Relaxed structures: ZrInAl2

In ZrInAl2, every Al atom was replaced by Zn or Ga. Each began in the structure of ZrInAl2, and the atoms and the lattice relaxed within its symmetry.

ZrInAl2 (I-4m2), relaxed in WC (GPAW):
{"group": "I-4m2", "cell": {"a": 4.014, "c": 9.268}, "sites": [["Al", "2b", 0, 0, 0.5], ["Al", "2c", 0, 0.5, 0.25], ["In", "2d", 0, 0.5, 0.75], ["Zr", "2a", 0, 0, 0]]}

ZrInAl2 (I-4m2), relaxed in MS1 (VASP):
{"group": "I-4m2", "cell": {"a": 4.035, "c": 9.321}, "sites": [["Al", "2b", 0, 0, 0.5], ["Al", "2c", 0, 0.5, 0.25], ["In", "2d", 0, 0.5, 0.75], ["Zr", "2a", 0, 0, 0]]}

ZrInAl2 (I-4m2), relaxed in SCAN (VASP):
{"group": "I-4m2", "cell": {"a": 4.018, "c": 9.306}, "sites": [["Al", "2b", 0, 0, 0.5], ["Al", "2c", 0, 0.5, 0.25], ["In", "2d", 0, 0.5, 0.75], ["Zr", "2a", 0, 0, 0]]}

ZrInAl2 (I-4m2), relaxed in HSE06 (our DFT code):
{"group": "I-4m2", "cell": {"a": 4.035, "c": 9.321}, "sites": [["Al", "2b", 0, 0, 0.5], ["Al", "2c", 0, 0.5, 0.25], ["In", "2d", 0, 0.5, 0.75], ["Zr", "2a", 0, 0, 0]]}

ZrInAl2 (I-4m2), relaxed in HISS (our DFT code):
{"group": "I-4m2", "cell": {"a": 4.026, "c": 9.293}, "sites": [["Al", "2b", 0, 0, 0.5], ["Al", "2c", 0, 0.5, 0.25], ["In", "2d", 0, 0.5, 0.75], ["Zr", "2a", 0, 0, 0]]}

ZrInAl2 (I-4m2), relaxed in rev-vdW-DF2 (CP2K):
{"group": "I-4m2", "cell": {"a": 4.049, "c": 9.381}, "sites": [["Al", "2b", 0, 0, 0.5], ["Al", "2c", 0, 0.5, 0.25], ["In", "2d", 0, 0.5, 0.75], ["Zr", "2a", 0, 0, 0]]}

ZrInZn2 (I-4m2), relaxed in PBEsol (our DFT code):
{"group": "I-4m2", "cell": {"a": 4.089, "c": 8.726}, "sites": [["In", "2d", 0, 0.5, 0.75], ["Zn", "2b", 0, 0, 0.5], ["Zn", "2c", 0, 0.5, 0.25], ["Zr", "2a", 0, 0, 0]]}

ZrInZn2 (I-4m2), relaxed in WC (GPAW):
{"group": "I-4m2", "cell": {"a": 4.084, "c": 8.74}, "sites": [["In", "2d", 0, 0.5, 0.75], ["Zn", "2b", 0, 0, 0.5], ["Zn", "2c", 0, 0.5, 0.25], ["Zr", "2a", 0, 0, 0]]}

ZrInZn2 (I-4m2), relaxed in MS1 (VASP):
{"group": "I-4m2", "cell": {"a": 4.108, "c": 8.836}, "sites": [["In", "2d", 0, 0.5, 0.75], ["Zn", "2b", 0, 0, 0.5], ["Zn", "2c", 0, 0.5, 0.25], ["Zr", "2a", 0, 0, 0]]}

ZrInZn2 (I-4m2), relaxed in SCAN (VASP):
{"group": "I-4m2", "cell": {"a": 4.083, "c": 8.846}, "sites": [["In", "2d", 0, 0.5, 0.75], ["Zn", "2b", 0, 0, 0.5], ["Zn", "2c", 0, 0.5, 0.25], ["Zr", "2a", 0, 0, 0]]}

ZrInZn2 (I-4m2), relaxed in HSE06 (our DFT code):
{"group": "I-4m2", "cell": {"a": 4.148, "c": 8.851}, "sites": [["In", "2d", 0, 0.5, 0.75], ["Zn", "2b", 0, 0, 0.5], ["Zn", "2c", 0, 0.5, 0.25], ["Zr", "2a", 0, 0, 0]]}

ZrInZn2 (I-4m2), relaxed in HISS (our DFT code):
{"group": "I-4m2", "cell": {"a": 4.124, "c": 8.895}, "sites": [["In", "2d", 0, 0.5, 0.75], ["Zn", "2b", 0, 0, 0.5], ["Zn", "2c", 0, 0.5, 0.25], ["Zr", "2a", 0, 0, 0]]}

ZrInZn2 (I-4m2), relaxed in rev-vdW-DF2 (CP2K):
{"group": "I-4m2", "cell": {"a": 4.132, "c": 8.898}, "sites": [["In", "2d", 0, 0.5, 0.75], ["Zn", "2b", 0, 0, 0.5], ["Zn", "2c", 0, 0.5, 0.25], ["Zr", "2a", 0, 0, 0]]}

ZrInGa2 (I-4m2), relaxed in PBEsol (our DFT code):
{"group": "I-4m2", "cell": {"a": 3.962, "c": 9.415}, "sites": [["Ga", "2b", 0, 0, 0.5], ["Ga", "2c", 0, 0.5, 0.25], ["In", "2d", 0, 0.5, 0.75], ["Zr", "2a", 0, 0, 0]]}

ZrInGa2 (I-4m2), relaxed in WC (GPAW):
{"group": "I-4m2", "cell": {"a": 3.964, "c": 9.417}, "sites": [["Ga", "2b", 0, 0, 0.5], ["Ga", "2c", 0, 0.5, 0.25], ["In", "2d", 0, 0.5, 0.75], ["Zr", "2a", 0, 0, 0]]}

ZrInGa2 (I-4m2), relaxed in MS1 (VASP):
{"group": "I-4m2", "cell": {"a": 3.98, "c": 9.463}, "sites": [["Ga", "2b", 0, 0, 0.5], ["Ga", "2c", 0, 0.5, 0.25], ["In", "2d", 0, 0.5, 0.75], ["Zr", "2a", 0, 0, 0]]}

ZrInGa2 (I-4m2), relaxed in SCAN (VASP):
{"group": "I-4m2", "cell": {"a": 3.968, "c": 9.478}, "sites": [["Ga", "2b", 0, 0, 0.5], ["Ga", "2c", 0, 0.5, 0.25], ["In", "2d", 0, 0.5, 0.75], ["Zr", "2a", 0, 0, 0]]}

ZrInGa2 (I-4m2), relaxed in HSE06 (our DFT code):
{"group": "I-4m2", "cell": {"a": 3.995, "c": 9.494}, "sites": [["Ga", "2b", 0, 0, 0.5], ["Ga", "2c", 0, 0.5, 0.25], ["In", "2d", 0, 0.5, 0.75], ["Zr", "2a", 0, 0, 0]]}

ZrInGa2 (I-4m2), relaxed in HISS (our DFT code):
{"group": "I-4m2", "cell": {"a": 3.979, "c": 9.464}, "sites": [["Ga", "2b", 0, 0, 0.5], ["Ga", "2c", 0, 0.5, 0.25], ["In", "2d", 0, 0.5, 0.75], ["Zr", "2a", 0, 0, 0]]}

ZrInGa2 (I-4m2), relaxed in rev-vdW-DF2 (CP2K):
{"group": "I-4m2", "cell": {"a": 4.006, "c": 9.562}, "sites": [["Ga", "2b", 0, 0, 0.5], ["Ga", "2c", 0, 0.5, 0.25], ["In", "2d", 0, 0.5, 0.75], ["Zr", "2a", 0, 0, 0]]}

ZrInGa2 (I-4m2), held on the lattice of ZrInAl2, relaxed in r2SCAN (our DFT code):
{"group": "I-4m2", "cell": {"a": 4.034, "c": 9.332}, "sites": [["Ga", "2b", 0, 0, 0.5], ["Ga", "2c", 0, 0.5, 0.25], ["In", "2d", 0, 0.5, 0.75], ["Zr", "2a", 0, 0, 0]]}

ZrInGa2 (I-4m2), held on the lattice of ZrInAl2, relaxed in PBEsol (our DFT code):
{"group": "I-4m2", "cell": {"a": 4.013, "c": 9.268}, "sites": [["Ga", "2b", 0, 0, 0.5], ["Ga", "2c", 0, 0.5, 0.25], ["In", "2d", 0, 0.5, 0.75], ["Zr", "2a", 0, 0, 0]]}

ZrInGa2 (I-4m2), held on the lattice of ZrInAl2, relaxed in WC (GPAW):
{"group": "I-4m2", "cell": {"a": 4.014, "c": 9.269}, "sites": [["Ga", "2b", 0, 0, 0.5], ["Ga", "2c", 0, 0.5, 0.25], ["In", "2d", 0, 0.5, 0.75], ["Zr", "2a", 0, 0, 0]]}

ZrInGa2 (I-4m2), held on the lattice of ZrInAl2, relaxed in MS1 (VASP):
{"group": "I-4m2", "cell": {"a": 4.035, "c": 9.321}, "sites": [["Ga", "2b", 0, 0, 0.5], ["Ga", "2c", 0, 0.5, 0.25], ["In", "2d", 0, 0.5, 0.75], ["Zr", "2a", 0, 0, 0]]}

ZrInGa2 (I-4m2), held on the lattice of ZrInAl2, relaxed in SCAN (VASP):
{"group": "I-4m2", "cell": {"a": 4.018, "c": 9.306}, "sites": [["Ga", "2b", 0, 0, 0.5], ["Ga", "2c", 0, 0.5, 0.25], ["In", "2d", 0, 0.5, 0.75], ["Zr", "2a", 0, 0, 0]]}

ZrInGa2 (I-4m2), held on the lattice of ZrInAl2, relaxed in HSE06 (our DFT code):
{"group": "I-4m2", "cell": {"a": 4.035, "c": 9.321}, "sites": [["Ga", "2b", 0, 0, 0.5], ["Ga", "2c", 0, 0.5, 0.25], ["In", "2d", 0, 0.5, 0.75], ["Zr", "2a", 0, 0, 0]]}

ZrInGa2 (I-4m2), held on the lattice of ZrInAl2, relaxed in HISS (our DFT code):
{"group": "I-4m2", "cell": {"a": 4.026, "c": 9.293}, "sites": [["Ga", "2b", 0, 0, 0.5], ["Ga", "2c", 0, 0.5, 0.25], ["In", "2d", 0, 0.5, 0.75], ["Zr", "2a", 0, 0, 0]]}

ZrInGa2 (I-4m2), held on the lattice of ZrInAl2, relaxed in rev-vdW-DF2 (CP2K):
{"group": "I-4m2", "cell": {"a": 4.049, "c": 9.381}, "sites": [["Ga", "2b", 0, 0, 0.5], ["Ga", "2c", 0, 0.5, 0.25], ["In", "2d", 0, 0.5, 0.75], ["Zr", "2a", 0, 0, 0]]}
